Relaxed structures: Ga2Al4PAs5

The amount of Hg in Ga2Al4PAs5 was varied, by putting it in place of one Ga atom (site 1 of 2) in cells of 48 and 24 atoms. In each cell the atoms and the lattice relaxed.

Hg substituting for Ga (site 1 of 2) in Ga2Al4PAs5 (P3m1), 12.5% Hg, spin-polarized, relaxed in PBEsol (VASP):
{"group": "P3m1", "cell": {"a": 7.961, "c": 19.749}, "sites": [["Al", "1a", 0, 0, 0.6632], ["Al", "1c", "2/3", "1/3", 0.1678], ["Al", "1c", "2/3", "1/3", 0.504], ["Al", "1c", "2/3", "1/3", 0.8306], ["Al", "3d", 0.1661, 0.3322, 0.5041], ["Al", "3d", 0.168, 0.3359, 0.1699], ["Al", "3d", 0.1686, 0.3372, 0.829], ["Al", "3d", 0.5003, 0.0006, 0.6611], ["As", "1a", 0, 0, 0.1343], ["As", "1a", 0, 0, 0.4605], ["As", "1a", 0, 0, 0.7887], ["As", "1c", "2/3", "1/3", 0.2936], ["As", "1c", "2/3", "1/3", 0.9565], ["As", "3d", 0.0004, 0.5002, 0.125], ["As", "3d", 0.168, 0.3359, 0.2948], ["As", "3d", 0.1729, 0.3458, 0.9532], ["As", "3d", 0.5, 0, 0.462], ["As", "3d", 0.501, 0.002, 0.786], ["Ga", "1a", 0, 0, 0.3356], ["Ga", "3d", 0.0008, 0.5004, 0.0003], ["Ga", "3d", 0.5003, 0.0006, 0.3377], ["Hg", "1a", 0, 0, 0.0052], ["P", "1c", "2/3", "1/3", 0.6242], ["P", "3d", 0.1663, 0.3325, 0.6248]]}

Hg substituting for Ga (site 1 of 2) in Ga2Al4PAs5 (P3m1), 25% Hg, relaxed in PBEsol (VASP):
24
Lattice="0 3.4438 1.9883 0 -3.4438 1.9883 39.8603 0 0" pbc="T T T"
Al 3.565 0 0
As 6.044 0 0
Al 10.194 0 0
P 12.576 0 0
Al 16.615 0 0
As 19.083 0 0
Al 23.218 0 0
As 25.684 0 0
Al 29.828 0 0
P 32.205 0 0
Al 36.268 0 0
As 38.73 0 0
Hg 0.179 1.148 1.988
As 2.738 1.148 1.988
Ga 6.894 1.148 1.988
As 9.352 1.148 1.988
Al 13.307 1.148 1.988
As 15.776 1.148 1.988
Ga 19.927 1.148 1.988
As 22.383 1.148 1.988
Ga 26.532 1.148 1.988
As 28.984 1.148 1.988
Al 32.943 1.148 1.988
As 35.411 1.148 1.988
